Relaxed structures: TiPtPdAu

Films of TiPtPdAu with (100) faces were cut to different thicknesses. Each has the bulk's composition, and bare surfaces. The in-plane lattice was held at the bulk's, and all atoms relaxed.

The (100) surface of TiPtPdAu (I-4m2), 3.9 Å film, relaxed in r2SCAN:
8
Lattice="3.9758 0 0 0 7.8405 0 0 0 14.9726" pbc="T T F"
Pd 0 2.965 6.046
Au 1.988 6.965 6.049
Ti 1.988 4.128 7.355
Pt 0 5.543 7.434
Pt 1.988 1.623 7.539
Ti 0 0.208 7.617
Au 0 3.044 8.923
Pd 1.988 6.885 8.927

The (100) surface of TiPtPdAu (I-4m2), 3.9 Å film, relaxed in PBEsol:
8
Lattice="3.9448 0 0 0 7.8061 0 0 0 14.9726" pbc="T T F"
Pd 0 2.285 6.233
Au 1.972 7.496 6.152
Pt 0 5.629 6.94
Ti 1.972 4.106 7.02
Ti 0 0.203 7.952
Pt 1.972 1.726 8.032
Pd 1.972 6.188 8.74
Au 0 3.593 8.82

The (100) surface of TiPtPdAu (I-4m2), 5.9 Å film, relaxed in r2SCAN:
12
Lattice="3.9758 0 0 0 7.8405 0 0 0 16.9451" pbc="T T F"
Au 1.988 7.786 6.399
Pd 0 1.975 6.518
Pt 0 5.705 6.475
Ti 1.988 4.113 6.58
Ti 0 0.098 8.473
Pt 1.988 1.927 8.473
Au 0 3.871 8.473
Pd 1.988 5.91 8.473
Pd 0 1.975 10.427
Ti 1.988 4.113 10.365
Pt 0 5.705 10.47
Au 1.988 7.786 10.546

The (100) surface of TiPtPdAu (I-4m2), 5.9 Å film, relaxed in PBEsol:
12
Lattice="3.9448 0 0 0 7.8061 0 0 0 16.9451" pbc="T T F"
Au 1.972 7.766 6.43
Pd 0 1.978 6.535
Pt 0 5.722 6.528
Ti 1.972 4.052 6.603
Ti 0 0.066 8.473
Pt 1.972 1.927 8.473
Au 0 3.853 8.473
Pd 1.972 5.859 8.473
Ti 1.972 4.052 10.342
Pd 0 1.978 10.41
Pt 0 5.722 10.417
Au 1.972 7.766 10.515

The (100) surface of TiPtPdAu (I-4m2), 7.9 Å film, relaxed in r2SCAN:
16
Lattice="3.9758 0 0 0 7.8405 0 0 0 18.9177" pbc="T T F"
Au 1.988 7.776 6.338
Pd 0 2.064 6.489
Pt 0 5.687 6.499
Ti 1.988 4.061 6.65
Ti 0 0.049 8.298
Pt 1.988 1.95 8.393
Pd 1.988 5.862 8.484
Au 0 3.913 8.582
Au 1.988 7.833 10.336
Pd 0 1.942 10.434
Pt 0 5.871 10.524
Ti 1.988 3.969 10.619
Ti 0 0.141 12.267
Pt 1.988 1.766 12.419
Pd 1.988 5.984 12.429
Au 0 3.856 12.579

The (100) surface of TiPtPdAu (I-4m2), 7.9 Å film, relaxed in PBEsol:
16
Lattice="3.9448 0 0 0 7.8061 0 0 0 18.9177" pbc="T T F"
Au 1.972 7.759 6.374
Pd 0 2.048 6.521
Pt 0 5.718 6.563
Ti 1.972 4.007 6.672
Ti 0 0.026 8.317
Pt 1.972 1.946 8.413
Pd 1.972 5.829 8.501
Au 0 3.892 8.571
Au 1.972 7.795 10.347
Pd 0 1.926 10.417
Pt 0 5.849 10.504
Ti 1.972 3.929 10.601
Ti 0 0.104 12.246
Pt 1.972 1.815 12.354
Pd 1.972 5.951 12.396
Au 0 3.856 12.544
